Ag3InSe2 (R32)

This crystal was derived from Ag3AuSe2 (R32) by replacing Au by In.

r2SCAN: meta-GGA DFT (our DFT code), gave the structure
PBEsol: plane-wave DFT (VASP), relaxed for itself
SevenNet-l3i5: machine-learned potential, relaxed for itself
LDA: plane-wave DFT (our DFT code), relaxed for itself

Computing times, on virtual CPUs of a shared AMD EPYC server
Method | k-points | One run
r2SCAN (our DFT code) | 7×7×7 | 48 s on 1 CPU
r2SCAN (GPAW) | 7×7×7 | not given
PBEsol (VASP) | 7×7×7 | not given
LDA (our DFT code) | 7×7×7 | 29 s on 1 CPU
r2SCAN-L (VASP) | 7×7×7 | not given
HSE06 (VASP) | 6×6×6 | not given
SevenNet-l3i5 | n/a | under 1 s on 1 CPU
One run is the wall time to compute the 6-atom cell from scratch, at fixed geometry with those k-points, plus any analysis of its bands, orbitals and charges, which differs between methods. HSE06 (VASP) takes its exact exchange from every second k-point along each axis.

The cell's proportions changed by 45% as it relaxed. A machine-learned potential finds that this structure, once disturbed, distorts and gains at least 33 meV per atom. The density of states is a broadened average over interpolated bands, and can be 20% or more from the value at the Fermi level itself.

The crystal is trigonal (R32). Its primitive cell in extended XYZ format, in Å:
6
Lattice="3.2668 1.8861 3.6136 -3.2668 1.8861 3.6136 0 -3.7722 3.6136" pbc="T T T"
Se 0 0 2.355
Se 0 0 8.486
Ag 1.589 1.886 3.614
Ag -2.428 0.433 3.614
Ag 0.839 -2.319 3.614
In 0 0 5.42

At 0 K, SevenNet-l3i5 finds a vibration that is very soft or unstable.

Method | Formation energy (eV/atom) | Volume per atom (Å³) | Density of states at E_F (states/eV per atom)
r2SCAN | −0.088 | 22.27 | 0.09
PBEsol | −0.026 | 21.17 | 0.14
SevenNet-l3i5 | −0.050 | 22.54 | n/a
LDA | −0.006 | 20.37 | 0.15

It has no band gap in r2SCAN. It has none in HSE06 either. r2SCAN+SOC in our DFT code has no result, as its electronic state failed the program's own checks.